Relaxed structures: TiSiO4

In TiSiO4, every Ti atom was replaced by Zr, Sn or Hf. Each began in the structure of TiSiO4, and the atoms and the lattice relaxed within its symmetry.

TiSiO4 (P-3m1), unstable to distortion according to a learned potential, relaxed in PBEsol (GPAW):
{"group": "P-3m1", "cell": {"a": 5.458, "c": 9.507}, "sites": [["O", "2d", "1/3", "2/3", 0.2766], ["O", "3e", 0, 0.5, 0], ["O", "3f", 0, 0.5, 0.5], ["Si", "2d", "1/3", "2/3", 0.4483], ["Ti", "2d", "1/3", "2/3", 0.0853]]}

TiSiO4 (P-3m1), unstable to distortion according to a learned potential, relaxed in WC (SIESTA):
{"group": "P-3m1", "cell": {"a": 5.464, "c": 9.49}, "sites": [["O", "2d", "1/3", "2/3", 0.2759], ["O", "3e", 0, 0.5, 0], ["O", "3f", 0, 0.5, 0.5], ["Si", "2d", "1/3", "2/3", 0.4475], ["Ti", "2d", "1/3", "2/3", 0.0847]]}

ZrSiO4 (P-3m1), unstable to distortion according to a learned potential, relaxed in r2SCAN (VASP):
{"group": "P-3m1", "cell": {"a": 5.501, "c": 10.277}, "sites": [["O", "2d", "1/3", "2/3", 0.2964], ["O", "3e", 0, 0.5, 0], ["O", "3f", 0, 0.5, 0.5], ["Si", "2d", "1/3", "2/3", 0.4533], ["Zr", "2d", "1/3", "2/3", 0.1017]]}

ZrSiO4 (P-3m1), unstable to distortion according to a learned potential, relaxed in PBEsol (GPAW):
{"group": "P-3m1", "cell": {"a": 5.534, "c": 10.212}, "sites": [["O", "2d", "1/3", "2/3", 0.2931], ["O", "3e", 0, 0.5, 0], ["O", "3f", 0, 0.5, 0.5], ["Si", "2d", "1/3", "2/3", 0.4525], ["Zr", "2d", "1/3", "2/3", 0.0989]]}

ZrSiO4 (P-3m1), unstable to distortion according to a learned potential, relaxed in WC (SIESTA):
{"group": "P-3m1", "cell": {"a": 5.545, "c": 10.267}, "sites": [["O", "2d", "1/3", "2/3", 0.2938], ["O", "3e", 0, 0.5, 0], ["O", "3f", 0, 0.5, 0.5], ["Si", "2d", "1/3", "2/3", 0.4522], ["Zr", "2d", "1/3", "2/3", 0.1002]]}

SnSiO4 (P-3m1), unstable to distortion according to a learned potential, relaxed in PBEsol (GPAW):
{"group": "P-3m1", "cell": {"a": 5.57, "c": 9.854}, "sites": [["O", "2d", "1/3", "2/3", 0.2884], ["O", "3e", 0, 0.5, 0], ["O", "3f", 0, 0.5, 0.5], ["Si", "2d", "1/3", "2/3", 0.453], ["Sn", "2d", "1/3", "2/3", 0.0955]]}

SnSiO4 (P-3m1), unstable to distortion according to a learned potential, relaxed in WC (SIESTA):
{"group": "P-3m1", "cell": {"a": 5.598, "c": 9.981}, "sites": [["O", "2d", "1/3", "2/3", 0.2908], ["O", "3e", 0, 0.5, 0], ["O", "3f", 0, 0.5, 0.5], ["Si", "2d", "1/3", "2/3", 0.4534], ["Sn", "2d", "1/3", "2/3", 0.0977]]}

HfSiO4 (P-3m1), unstable to distortion according to a learned potential, relaxed in r2SCAN (VASP):
{"group": "P-3m1", "cell": {"a": 5.504, "c": 10.126}, "sites": [["Hf", "2d", "1/3", "2/3", 0.099], ["O", "2d", "1/3", "2/3", 0.2937], ["O", "3e", 0, 0.5, 0], ["O", "3f", 0, 0.5, 0.5], ["Si", "2d", "1/3", "2/3", 0.4529]]}

HfSiO4 (P-3m1), unstable to distortion according to a learned potential, relaxed in PBEsol (GPAW):
{"group": "P-3m1", "cell": {"a": 5.551, "c": 10.19}, "sites": [["Hf", "2d", "1/3", "2/3", 0.099], ["O", "2d", "1/3", "2/3", 0.2932], ["O", "3e", 0, 0.5, 0], ["O", "3f", 0, 0.5, 0.5], ["Si", "2d", "1/3", "2/3", 0.4529]]}

HfSiO4 (P-3m1), unstable to distortion according to a learned potential, relaxed in WC (SIESTA):
{"group": "P-3m1", "cell": {"a": 5.551, "c": 10.133}, "sites": [["Hf", "2d", "1/3", "2/3", 0.0976], ["O", "2d", "1/3", "2/3", 0.2915], ["O", "3e", 0, 0.5, 0], ["O", "3f", 0, 0.5, 0.5], ["Si", "2d", "1/3", "2/3", 0.4519]]}

HfSiO4 (P-3m1), held on the lattice of TiSiO4, relaxed in r2SCAN (VASP):
{"group": "P-3m1", "cell": {"a": 5.423, "c": 9.501}, "sites": [["Hf", "2d", "1/3", "2/3", 0.0998], ["O", "2d", "1/3", "2/3", 0.2965], ["O", "3e", 0, 0.5, 0], ["O", "3f", 0, 0.5, 0.5], ["Si", "2d", "1/3", "2/3", 0.4601]]}

HfSiO4 (P-3m1), held on the lattice of TiSiO4, relaxed in PBEsol (GPAW):
{"group": "P-3m1", "cell": {"a": 5.458, "c": 9.507}, "sites": [["Hf", "2d", "1/3", "2/3", 0.0999], ["O", "2d", "1/3", "2/3", 0.2967], ["O", "3e", 0, 0.5, 0], ["O", "3f", 0, 0.5, 0.5], ["Si", "2d", "1/3", "2/3", 0.4612]]}

HfSiO4 (P-3m1), held on the lattice of TiSiO4, relaxed in WC (SIESTA):
{"group": "P-3m1", "cell": {"a": 5.464, "c": 9.491}, "sites": [["Hf", "2d", "1/3", "2/3", 0.0984], ["O", "2d", "1/3", "2/3", 0.2949], ["O", "3e", 0, 0.5, 0], ["O", "3f", 0, 0.5, 0.5], ["Si", "2d", "1/3", "2/3", 0.4597]]}
